Relaxed structures: Ti3Pd5

The amount of Cd in Ti3Pd5 was varied, by putting it in place of one Pd atom (next to 5 Pd and 5 Ti) in cells of 32, 16 and 8 atoms. In each cell the atoms and the lattice relaxed.

Cd substituting for Pd (next to 5 Pd and 5 Ti) in Ti3Pd5 (P4/mmm), 5% Cd, relaxed in r2SCAN:
{"group": "I4mm", "cell": {"a": 6.573, "c": 22.959}, "sites": [["Cd", "2a", 0, 0, 0.3141], ["Pd", "2a", 0, 0, 0.1938], ["Pd", "2a", 0, 0, 0.6893], ["Pd", "2a", 0, 0, 0.8101], ["Pd", "4b", 0, 0.5, 0.1891], ["Pd", "4b", 0, 0.5, 0.3084], ["Pd", "8c", 0.2401, 0.2401, 0.0001], ["Pd", "8c", 0.2471, 0.2471, 0.3791], ["Pd", "8c", 0.2492, 0.2492, 0.1212], ["Ti", "2a", 0, 0, 0.0694], ["Ti", "2a", 0, 0, 0.4399], ["Ti", "2a", 0, 0, 0.5688], ["Ti", "2a", 0, 0, 0.9304], ["Ti", "4b", 0, 0.5, 0.0678], ["Ti", "4b", 0, 0.5, 0.4312], ["Ti", "8c", 0.2431, 0.2431, 0.7474]]}

Cd substituting for Pd (next to 5 Pd and 5 Ti) in Ti3Pd5 (P4/mmm), 5% Cd, relaxed in PBEsol:
{"group": "I4mm", "cell": {"a": 6.54, "c": 22.715}, "sites": [["Cd", "2a", 0, 0, 0.3137], ["Pd", "2a", 0, 0, 0.1929], ["Pd", "2a", 0, 0, 0.6892], ["Pd", "2a", 0, 0, 0.8105], ["Pd", "4b", 0, 0.5, 0.189], ["Pd", "4b", 0, 0.5, 0.3088], ["Pd", "8c", 0.2404, 0.2404, 0.0001], ["Pd", "8c", 0.247, 0.247, 0.3789], ["Pd", "8c", 0.2496, 0.2496, 0.1214], ["Ti", "2a", 0, 0, 0.0696], ["Ti", "2a", 0, 0, 0.4396], ["Ti", "2a", 0, 0, 0.5685], ["Ti", "2a", 0, 0, 0.9304], ["Ti", "4b", 0, 0.5, 0.0679], ["Ti", "4b", 0, 0.5, 0.4313], ["Ti", "8c", 0.2431, 0.2431, 0.7475]]}

Cd substituting for Pd (next to 5 Pd and 5 Ti) in Ti3Pd5 (P4/mmm), 5% Cd, relaxed in HSE06:
{"group": "I4mm", "cell": {"a": 6.552, "c": 22.993}, "sites": [["Cd", "2a", 0, 0, 0.3141], ["Pd", "2a", 0, 0, 0.1941], ["Pd", "2a", 0, 0, 0.6893], ["Pd", "2a", 0, 0, 0.8097], ["Pd", "4b", 0, 0.5, 0.1894], ["Pd", "4b", 0, 0.5, 0.3081], ["Pd", "8c", 0.2405, 0.2405, 0.0001], ["Pd", "8c", 0.247, 0.247, 0.3793], ["Pd", "8c", 0.2489, 0.2489, 0.121], ["Ti", "2a", 0, 0, 0.0692], ["Ti", "2a", 0, 0, 0.4394], ["Ti", "2a", 0, 0, 0.5698], ["Ti", "2a", 0, 0, 0.9305], ["Ti", "4b", 0, 0.5, 0.068], ["Ti", "4b", 0, 0.5, 0.4309], ["Ti", "8c", 0.2429, 0.2429, 0.7474]]}

Cd substituting for Pd (next to 5 Pd and 5 Ti) in Ti3Pd5 (P4/mmm), 10% Cd, relaxed in r2SCAN:
16
Lattice="-3.2911 3.2911 0 -3.2911 -3.2911 0 3.2911 0 11.5629" pbc="T T T"
Pd -1.646 1.646 1.307
Cd -1.646 -1.646 1.512
Pd -3.291 0 3.002
Pd 0 0 3.002
Ti -1.646 1.646 4.186
Ti -1.646 -1.646 4.375
Pd -3.291 0 5.794
Pd 0 0 5.794
Ti -1.646 1.646 7.349
Ti -1.646 -1.646 7.385
Pd -3.291 0 8.577
Pd 0 0 8.577
Pd -1.646 -1.646 10.129
Pd -1.646 1.646 10.229
Ti -3.291 0 11.423
Ti 0 0 11.423

Cd substituting for Pd (next to 5 Pd and 5 Ti) in Ti3Pd5 (P4/mmm), 10% Cd, relaxed in PBEsol:
16
Lattice="-3.2747 3.2747 0 -3.2747 -3.2747 0 3.2747 0 11.4321" pbc="T T T"
Pd -1.637 1.637 1.306
Cd -1.637 -1.637 1.486
Pd -3.275 0 2.962
Pd 0 0 2.962
Ti -1.637 1.637 4.139
Ti -1.637 -1.637 4.32
Pd -3.275 0 5.729
Pd 0 0 5.729
Ti -1.637 -1.637 7.297
Ti -1.637 1.637 7.268
Pd -3.275 0 8.485
Pd 0 0 8.485
Pd -1.637 -1.637 10.013
Pd -1.637 1.637 10.102
Ti -3.275 0 11.302
Ti 0 0 11.302

Cd substituting for Pd (next to 5 Pd and 5 Ti) in Ti3Pd5 (P4/mmm), 10% Cd, relaxed in HSE06:
16
Lattice="-3.2817 3.2817 0 -3.2817 -3.2817 0 3.2817 0 11.5802" pbc="T T T"
Pd -1.641 1.641 1.3
Cd -1.641 -1.641 1.515
Pd -3.282 0 3.014
Pd 0 0 3.014
Ti -1.641 1.641 4.185
Ti -1.641 -1.641 4.385
Pd -3.282 0 5.805
Pd 0 0 5.805
Ti -1.641 -1.641 7.409
Ti -1.641 1.641 7.362
Pd -3.282 0 8.588
Pd 0 0 8.588
Pd -1.641 -1.641 10.148
Pd -1.641 1.641 10.25
Ti -3.282 0 11.427
Ti 0 0 11.427

Cd substituting for Pd (next to 5 Pd and 5 Ti) in Ti3Pd5 (P4/mmm), 20% Cd, relaxed in r2SCAN:
8
Lattice="3.3087 0 0 0 3.3087 0 0 0 11.6936" pbc="T T T"
Cd 1.654 1.654 1.473
Pd 0 0 3.057
Ti 1.654 1.654 4.427
Pd 0 0 5.858
Ti 1.654 1.654 7.449
Pd 0 0 8.655
Pd 1.654 1.654 10.275
Ti 0 0 11.427

Cd substituting for Pd (next to 5 Pd and 5 Ti) in Ti3Pd5 (P4/mmm), 20% Cd, relaxed in PBEsol:
8
Lattice="3.2897 0 0 0 3.2897 0 0 0 11.5654" pbc="T T T"
Cd 1.645 1.645 1.452
Pd 0 0 3.018
Ti 1.645 1.645 4.373
Pd 0 0 5.797
Ti 1.645 1.645 7.364
Pd 0 0 8.567
Pd 1.645 1.645 10.156
Ti 0 0 11.318

Cd substituting for Pd (next to 5 Pd and 5 Ti) in Ti3Pd5 (P4/mmm), 20% Cd, relaxed in HSE06:
8
Lattice="3.3004 0 0 0 3.3004 0 0 0 11.7272" pbc="T T T"
Cd 1.65 1.65 1.473
Pd 0 0 3.071
Ti 1.65 1.65 4.445
Pd 0 0 5.877
Ti 1.65 1.65 7.481
Pd 0 0 8.684
Pd 1.65 1.65 10.309
Ti 0 0 11.432
